Trigonal Au2BiGaO4 from first principles

This crystal was built from Ag2BiGaO4 (P-3m1; itself made from AgGaO2 by substitution) by replacing Ag by Au.

Structure relaxed by r2SCAN in the program VASP. Also run on that structure: G0W0@PBE (VASP). Relaxed separately: PBEsol (VASP).

Computing times, on virtual CPUs of a shared AMD EPYC server
Method | k-points | One run
r2SCAN (VASP) | 9×9×2 | not given
PBEsol (VASP) | 9×9×2 | not given
HSE06@PBE (GPAW) | 5×5×1 | 97 s on 2 CPUs
G0W0@PBE (VASP) | 4×4×1 | not given
One run is the wall time to compute the 8-atom cell from scratch, at fixed geometry with those k-points, plus any analysis of its bands, orbitals and charges, which differs between methods.

A machine-learned potential finds that this structure, once disturbed, distorts and gains at least 6 meV per atom. The G0W0@PBE k-mesh misses a band edge, which was reached by a step of 0.08 eV along the r2SCAN bands. Spin-orbit coupling is left out of the properties listed below, though the crystal holds Bi.

Property | Method and value
Band gap (eV) | r2SCAN gives 0.61, G0W0@PBE gives 1.13, PBEsol gives 0.25
Formation energy (eV/atom) | r2SCAN gives −0.887, PBEsol gives −0.836
Volume per atom (Å³) | r2SCAN gives 14.74, PBEsol gives 14.45
Bulk modulus (GPa) | PBEsol gives 118
Harmonic-mean electron mass (m_e) | r2SCAN gives 0.463
Harmonic-mean hole mass (m_e) | r2SCAN gives 0.51

In r2SCAN the gap is indirect; the valence edge is mainly Au d; the conduction edge is mainly Ga s, O s and Au d. mBJ in the program VASP has no result, as it failed a test of convergence.

At 0 K, PBEsol finds no imaginary vibration at the zone centre, though the machine-learned potential MACE-MPA-0 finds a vibration that is very soft or unstable.

The crystal is trigonal, P-3m1 (No. 164), with a = 3.261 Å, c = 12.806 Å. Its sites are O 2d (1/3, 2/3, 0.4294), 2d (1/3, 2/3, 0.1089); Ga 1b (0, 0, 1/2); Au 2d (1/3, 2/3, 0.2680); Bi 1a (0, 0, 0). Ga has 6 O at 2.09 Å; Bi has 6 O at 2.34 Å.